Relaxed structures: ZrSi3C2Ge2

In ZrSi3C2Ge2, every Zr atom was replaced by Hf or Pb. Each began in the structure of ZrSi3C2Ge2, and the atoms and the lattice relaxed within its symmetry.

ZrSi3C2Ge2 (P3m1), unstable to distortion according to a learned potential, relaxed in PBEsol:
{"group": "P3m1", "cell": {"a": 3.19, "c": 13.54}, "sites": [["C", "1a", 0, 0, 0.4491], ["C", "1b", "1/3", "2/3", 0.2687], ["Ge", "1a", 0, 0, 0.0521], ["Ge", "1c", "2/3", "1/3", 0.7724], ["Si", "1a", 0, 0, 0.2333], ["Si", "1b", "1/3", "2/3", 0.4162], ["Si", "1c", "2/3", "1/3", 0.9454], ["Zr", "1a", 0, 0, 0.6149]]}

HfSi3C2Ge2 (P3m1), unstable to distortion according to a learned potential, relaxed in PBEsol:
{"group": "P3m1", "cell": {"a": 3.183, "c": 13.511}, "sites": [["C", "1a", 0, 0, 0.4509], ["C", "1b", "1/3", "2/3", 0.2694], ["Ge", "1a", 0, 0, 0.0518], ["Ge", "1c", "2/3", "1/3", 0.7711], ["Hf", "1a", 0, 0, 0.6147], ["Si", "1a", 0, 0, 0.2329], ["Si", "1b", "1/3", "2/3", 0.4167], ["Si", "1c", "2/3", "1/3", 0.9445]]}

PbSi3C2Ge2 (P3m1), unstable to distortion according to a learned potential, relaxed in PBEsol:
{"group": "P3m1", "cell": {"a": 3.164, "c": 14.914}, "sites": [["C", "1a", 0, 0, 0.4305], ["C", "1b", "1/3", "2/3", 0.2653], ["Ge", "1a", 0, 0, 0.0671], ["Ge", "1c", "2/3", "1/3", 0.8022], ["Pb", "1a", 0, 0, 0.5942], ["Si", "1a", 0, 0, 0.2314], ["Si", "1b", "1/3", "2/3", 0.3981], ["Si", "1c", "2/3", "1/3", 0.9633]]}
